TaCoCuAl (Pmm2)

This crystal was built from TiCoCuAl (Pmm2; itself made from TiAl by substitution) by replacing Ti by Ta.

r2SCAN: meta-GGA DFT (VASP), gave the structure
PBEsol: plane-wave DFT (Quantum ESPRESSO), relaxed for itself
optB86b-vdW: plane-wave DFT (VASP), relaxed for itself
LDA: all-electron DFT (Elk), at the r2SCAN geometry

Computing times, on virtual CPUs of a shared Intel Xeon server
Method | k-points | One run
r2SCAN (VASP) | 15×10×8 | not given
PBEsol (Quantum ESPRESSO) | 15×10×8 | 86 s on 8 CPUs
optB86b-vdW (VASP) | 15×10×8 | not given
LDA (Elk) | 15×10×8 | not given
SCAN (VASP) | 15×10×8 | not given
One run is the wall time to compute the 4-atom cell from scratch, at fixed geometry with those k-points, plus any analysis of its bands, orbitals and charges, which differs between methods.

The properties listed below are for a state with no moment on Co. The Fermi velocity is from interpolated bands, which at times puts it 10 to 20% too low. The density of states is a broadened average over interpolated bands, and can be 20% or more from the value at the Fermi level itself.

The crystal is orthorhombic (Pmm2). Its primitive cell in fractional coordinates:
a, b, c = 2.716, 3.885, 5.136 Å; α, β, γ = 90°, 90°, 90°
Al 0 0 0.4581
Ta 0.5 0.5 0.7649
Co 0.5 0.5 0.2768
Cu 0 0 0.0002

Property | r2SCAN | PBEsol | optB86b-vdW | LDA
Formation energy (eV/atom) | 0.003 | −0.046 | −0.056 | n/a
Volume per atom (Å³) | 13.55 | 13.35 | 13.65 | n/a
Density of states at E_F (states/eV per atom) | 0.58 | 0.64 | 0.67 | 0.66
Mean Fermi velocity (10⁵ m/s) | 3.6 | 3.4 | 3.3 | 3.3

It has no band gap in r2SCAN, and the states at the Fermi level are mainly Co d and Ta d. The machine-learned potential MACE-MPA-0 has no result, as it relaxes the crystal to another structure.